Relaxed structures: InGa3Al4P8

In InGa3Al4P8, one Al atom in 12 (site 2 of 4) was replaced by Zn, Ge or Pb. All runs used one cell of 48 atoms, in which the atoms and the lattice relaxed.

InGa3Al4P8 (R3m), relaxed in B3LYP:
{"group": "R3m", "cell": {"a": 3.945, "c": 77.401}, "sites": [["Al", "3a", 0, 0, 0.2488], ["Al", "3a", 0, 0, 0.3768], ["Al", "3a", 0, 0, 0.5], ["Al", "3a", 0, 0, 0.623], ["Ga", "3a", 0, 0, 0.1257], ["Ga", "3a", 0, 0, 0.7512], ["Ga", "3a", 0, 0, 0.8745], ["In", "3a", 0, 0, 0.0002], ["P", "3a", 0, 0, 0.0336], ["P", "3a", 0, 0, 0.1567], ["P", "3a", 0, 0, 0.2797], ["P", "3a", 0, 0, 0.4076], ["P", "3a", 0, 0, 0.5308], ["P", "3a", 0, 0, 0.6537], ["P", "3a", 0, 0, 0.7821], ["P", "3a", 0, 0, 0.9055]]}

Zn substituting for Al (site 2 of 4) in InGa3Al4P8 (R3m), 1 in 12, relaxed in r2SCAN:
48
Lattice="-0.0008 6.7568 0.0009 5.8505 3.3778 0.0018 -1.9561 -1.1294 -25.5178" pbc="T T T"
In -0.007 2.248 -25.474
In 3.894 2.248 -25.473
In 1.943 5.627 -25.473
P -0.006 2.249 -22.931
P 3.894 2.248 -22.93
P 1.943 5.627 -22.93
Al 1.944 1.122 -22.158
Al -0.007 4.501 -22.158
Al 3.893 4.5 -22.16
P 1.944 1.122 -19.794
P -0.007 4.501 -19.794
P 3.893 4.5 -19.797
Ga -0.008 -0.003 -19.012
Ga 1.944 3.375 -19.011
Ga 3.893 6.751 -19.01
P -0.01 -0.001 -16.662
P 1.948 3.377 -16.661
P 3.894 6.748 -16.66
Ga -0.003 2.251 -15.868
Ga 1.938 5.629 -15.867
Ga 3.893 8.999 -15.866
P -0.004 2.25 -13.527
P 3.898 2.253 -13.527
P 1.95 5.628 -13.527
Al 1.947 1.124 -12.796
Al -0.004 4.503 -12.796
Zn 3.896 4.502 -12.782
P 1.951 1.126 -10.408
P 0 4.505 -10.408
P 3.901 4.505 -10.414
Ga -0.015 0.008 -9.648
Ga 1.964 3.386 -9.648
Ga 3.9 6.739 -9.646
P 1.949 3.377 -7.262
P 0.002 6.756 -7.261
P 3.901 6.76 -7.26
Al -0.001 2.252 -6.506
Al 3.901 2.254 -6.505
Al 1.952 5.63 -6.505
P 0 2.252 -4.119
P 3.901 2.252 -4.118
P 1.95 5.63 -4.118
Al 1.95 1.126 -3.355
Al -0.001 4.505 -3.355
Al 3.9 4.504 -3.353
P 1.95 1.126 -0.993
P 0 4.504 -0.993
P 3.901 4.504 -0.991

Zn substituting for Al (site 2 of 4) in InGa3Al4P8 (R3m), 1 in 12, relaxed in PBEsol:
48
Lattice="-0.0005 6.7406 0.0008 5.8368 3.3699 0.0016 -1.9507 -1.1262 -25.4424" pbc="T T T"
In -0.006 2.244 -25.395
In 3.886 2.243 -25.394
In 1.939 5.614 -25.394
P -0.005 2.244 -22.865
P 3.886 2.243 -22.864
P 1.94 5.614 -22.864
Al 1.94 1.12 -22.092
Al -0.006 4.491 -22.092
Al 3.886 4.49 -22.094
P 1.941 1.12 -19.731
P -0.005 4.491 -19.731
P 3.886 4.49 -19.734
Ga -0.007 -0.002 -18.954
Ga 1.941 3.368 -18.953
Ga 3.886 6.736 -18.952
P -0.009 0 -16.609
P 1.945 3.37 -16.608
P 3.886 6.733 -16.607
Ga -0.001 2.246 -15.819
Ga 1.935 5.617 -15.819
Ga 3.886 8.979 -15.818
P -0.014 2.239 -13.482
P 3.889 2.26 -13.482
P 1.956 5.609 -13.482
Al 1.943 1.121 -12.764
Al -0.003 4.492 -12.764
Zn 3.888 4.492 -12.747
P 1.946 1.123 -10.379
P 0 4.494 -10.379
P 3.892 4.494 -10.395
Ga -0.016 0.009 -9.626
Ga 1.96 3.379 -9.626
Ga 3.89 6.722 -9.625
P 1.944 3.369 -7.247
P 0.002 6.739 -7.246
P 3.891 6.743 -7.245
Al -0.002 2.246 -6.49
Al 3.891 2.249 -6.489
Al 1.947 5.616 -6.489
P 0 2.247 -4.107
P 3.891 2.247 -4.106
P 1.946 5.617 -4.106
Al 1.945 1.123 -3.344
Al -0.001 4.494 -3.344
Al 3.891 4.493 -3.342
P 1.945 1.123 -0.985
P 0 4.493 -0.985
P 3.891 4.494 -0.983

Zn substituting for Al (site 2 of 4) in InGa3Al4P8 (R3m), 1 in 12, relaxed in HSE06:
48
Lattice="0.0008 6.7593 0.0003 5.8548 3.3803 0.0006 -1.9537 -1.128 -25.5601" pbc="T T T"
In 0 2.253 -25.519
In 1.951 5.633 -25.519
In 3.904 9.012 -25.519
P -0.003 2.251 -22.98
P 1.948 5.631 -22.979
P 3.901 9.01 -22.979
Al 1.949 1.125 -22.205
Al -0.002 4.504 -22.205
Al 3.901 4.505 -22.208
P 1.948 1.125 -19.843
P -0.003 4.504 -19.843
P 3.9 4.504 -19.848
Ga -0.005 -0.001 -19.058
Ga 1.95 3.379 -19.057
Ga 3.9 6.756 -19.057
P -0.01 0.001 -16.702
P 1.954 3.381 -16.701
P 3.9 6.751 -16.702
Ga 0.002 2.254 -15.902
Ga 1.94 5.635 -15.901
Ga 3.9 9.002 -15.901
P 0.01 2.259 -13.558
P 1.944 5.638 -13.558
P 3.905 9.003 -13.557
Al 1.948 1.125 -12.806
Al -0.003 4.504 -12.806
Zn 3.898 4.504 -12.79
P 1.954 1.128 -10.42
P 0.003 4.508 -10.42
P 3.907 4.509 -10.415
Ga -0.012 0.009 -9.648
Ga 1.968 3.389 -9.649
Ga 3.905 6.744 -9.648
P 1.95 3.379 -7.26
P 0.006 6.758 -7.26
P 3.906 6.765 -7.259
Al 0 2.253 -6.504
Al 3.905 2.257 -6.503
Al 1.957 5.633 -6.503
P 0.001 2.253 -4.118
P 3.904 2.255 -4.117
P 1.954 5.633 -4.117
Al 1.953 1.128 -3.357
Al 0.002 4.507 -3.357
Al 3.905 4.508 -3.355
P 1.948 1.125 -0.993
P -0.003 4.504 -0.993
P 3.901 4.505 -0.991

Ge substituting for Al (site 2 of 4) in InGa3Al4P8 (R3m), 1 in 12, spin-polarized, relaxed in r2SCAN:
48
Lattice="0 6.7761 0.0002 5.8683 3.3881 0.0004 -1.9575 -1.1302 -25.4409" pbc="T T T"
In -0.001 2.258 -25.411
In 3.91 2.258 -25.41
In 1.955 5.645 -25.41
P -0.001 2.258 -22.861
P 3.911 2.258 -22.86
P 1.955 5.646 -22.86
Al 1.955 1.129 -22.099
Al -0.001 4.517 -22.099
Al 3.911 4.517 -22.101
P 1.955 1.129 -19.73
P -0.001 4.517 -19.73
P 3.911 4.517 -19.732
Ga -0.002 0 -18.96
Ga 1.956 3.388 -18.96
Ga 3.911 6.775 -18.959
P -0.004 0.001 -16.597
P 1.958 3.389 -16.596
P 3.911 6.773 -16.596
Ga 0.003 2.26 -15.846
Ga 1.951 5.648 -15.845
Ga 3.911 9.03 -15.845
P 0.055 2.29 -13.478
P 1.901 5.678 -13.478
P 3.912 8.971 -13.477
Ge 3.912 4.517 -12.801
Al 1.956 1.129 -12.708
Al -0.001 4.517 -12.708
P 1.956 1.129 -10.361
P -0.001 4.517 -10.361
P 3.912 4.517 -10.405
Ga 1.951 3.385 -9.618
Ga 0.004 6.773 -9.618
Ga 3.912 6.781 -9.617
P -0.007 0.004 -7.251
P 1.962 3.392 -7.251
P 3.912 6.768 -7.25
Al 0.002 2.26 -6.484
Al 1.954 5.648 -6.483
Al 3.912 9.032 -6.483
P 0.001 2.26 -4.11
P 1.954 5.648 -4.11
P 3.912 9.032 -4.109
Al 1.956 1.129 -3.338
Al -0.001 4.517 -3.338
Al 3.912 4.517 -3.343
P 1.956 1.129 -0.986
P 0 4.517 -0.986
P 3.912 4.518 -0.989

Ge substituting for Al (site 2 of 4) in InGa3Al4P8 (R3m), 1 in 12, spin-polarized, relaxed in PBEsol:
48
Lattice="0.0002 6.7605 0.0003 5.8551 3.3805 0.0006 -1.9536 -1.1279 -25.3658" pbc="T T T"
In -0.001 2.253 -25.334
In 3.9 2.254 -25.333
In 1.95 5.631 -25.333
P -0.002 2.253 -22.796
P 3.901 2.252 -22.795
P 1.95 5.632 -22.795
Al 1.95 1.126 -22.036
Al -0.002 4.506 -22.036
Al 3.902 4.506 -22.037
P 1.95 1.126 -19.669
P -0.001 4.506 -19.669
P 3.902 4.506 -19.669
Ga -0.002 -0.001 -18.905
Ga 1.95 3.38 -18.905
Ga 3.902 6.76 -18.905
P -0.003 0 -16.547
P 1.951 3.38 -16.546
P 3.902 6.758 -16.546
Ga 0 2.253 -15.803
Ga 1.949 5.634 -15.803
Ga 3.902 9.012 -15.802
P 0.045 2.279 -13.439
P 1.907 5.659 -13.439
P 3.903 8.963 -13.439
Ge 3.903 4.507 -12.76
Al -0.001 4.507 -12.669
Al 1.952 7.887 -12.668
P 3.903 4.507 -10.373
P 1.951 1.126 -10.327
P -0.001 4.507 -10.327
Ga 1.947 3.378 -9.592
Ga 0.004 6.758 -9.592
Ga 3.903 6.765 -9.592
P -0.008 0.004 -7.232
P 1.959 3.384 -7.232
P 3.903 6.752 -7.232
Al 0.002 2.255 -6.466
Al 1.949 5.635 -6.466
Al 3.903 9.011 -6.465
P 0.002 2.255 -4.096
P 1.949 5.635 -4.096
P 3.903 9.011 -4.095
Al 1.951 1.126 -3.326
Al 0 4.507 -3.326
Al 3.903 4.507 -3.333
P 1.952 1.127 -0.976
P 0 4.507 -0.976
P 3.904 4.507 -0.982

Pb substituting for Al (site 2 of 4) in InGa3Al4P8 (R3m), 1 in 12, spin-polarized, relaxed in r2SCAN:
48
Lattice="0.0001 6.8043 0.0001 5.8929 3.4022 0.0001 -1.9648 -1.1344 -25.6322" pbc="T T T"
In 0.001 2.268 -25.602
In 1.962 5.673 -25.602
In 3.929 9.069 -25.602
P 0.002 2.269 -23.05
P 1.961 5.672 -23.05
P 3.928 9.069 -23.05
Al 1.964 1.134 -22.29
Al 0 4.536 -22.29
Al 3.928 4.536 -22.312
P 1.964 1.134 -19.916
P 0 4.536 -19.916
P 3.928 4.536 -19.949
Ga -0.012 0.007 -19.161
Ga 1.976 3.409 -19.161
Ga 3.928 6.79 -19.161
P -0.026 0.015 -16.798
P 1.99 3.417 -16.797
P 3.928 6.774 -16.797
Ga 0.039 2.291 -16.041
Ga 1.925 5.693 -16.041
Ga 3.928 9.027 -16.041
P 0.262 2.419 -13.692
P 1.703 5.821 -13.692
P 3.928 8.77 -13.692
Pb 3.929 4.536 -12.942
Al 1.964 1.134 -12.79
Al 0 4.536 -12.79
P 1.964 1.134 -10.408
P 0 4.536 -10.408
P 3.928 4.536 -10.268
Ga 1.95 3.394 -9.599
Ga 0.014 6.796 -9.599
Ga 3.928 6.821 -9.599
P 1.955 3.397 -7.228
P 0.009 6.799 -7.228
P 3.929 6.815 -7.228
Al -0.005 2.265 -6.468
Al 3.929 2.274 -6.468
Al 1.969 5.668 -6.468
P -0.003 2.267 -4.093
P 3.928 2.271 -4.092
P 1.967 5.669 -4.092
Al 1.964 1.134 -3.332
Al 0 4.536 -3.332
Al 3.929 4.536 -3.325
P 1.963 1.135 -0.978
P 0 4.535 -0.978
P 3.93 4.537 -0.972

Pb substituting for Al (site 2 of 4) in InGa3Al4P8 (R3m), 1 in 12, spin-polarized, relaxed in PBEsol:
48
Lattice="0.0002 6.7883 0.0002 5.8791 3.3943 0.0004 -1.9609 -1.1321 -25.554" pbc="T T T"
In 0 2.263 -25.521
In 1.957 5.659 -25.52
In 3.92 9.047 -25.52
P 0.002 2.264 -22.982
P 1.955 5.659 -22.982
P 3.919 9.046 -22.981
Al 1.958 1.131 -22.222
Al -0.001 4.525 -22.222
Al 3.918 4.525 -22.246
P 1.959 1.131 -19.851
P -0.001 4.525 -19.851
P 3.919 4.525 -19.886
Ga -0.013 0.006 -19.104
Ga 1.971 3.401 -19.104
Ga 3.919 6.774 -19.104
P -0.026 0.014 -16.745
P 1.984 3.408 -16.744
P 3.919 6.759 -16.744
Ga 0.036 2.283 -15.997
Ga 1.923 5.678 -15.997
Ga 3.919 9.009 -15.997
P 0.255 2.41 -13.653
P 1.704 5.804 -13.652
P 3.919 8.756 -13.652
Pb 3.919 4.526 -12.908
Al 1.959 1.131 -12.745
Al -0.001 4.525 -12.745
P 1.959 1.131 -10.371
P -0.001 4.525 -10.371
P 3.919 4.525 -10.246
Ga 1.946 3.386 -9.574
Ga 0.013 6.78 -9.574
Ga 3.919 6.803 -9.574
P 1.951 3.389 -7.21
P 0.008 6.783 -7.21
P 3.919 6.798 -7.209
Al -0.005 2.26 -6.45
Al 3.919 2.269 -6.449
Al 1.965 5.654 -6.449
P -0.003 2.261 -4.079
P 3.919 2.265 -4.077
P 1.962 5.655 -4.077
Al 1.959 1.131 -3.32
Al 0 4.525 -3.32
Al 3.919 4.526 -3.312
P 1.958 1.133 -0.969
P 0.001 4.524 -0.969
P 3.922 4.527 -0.963
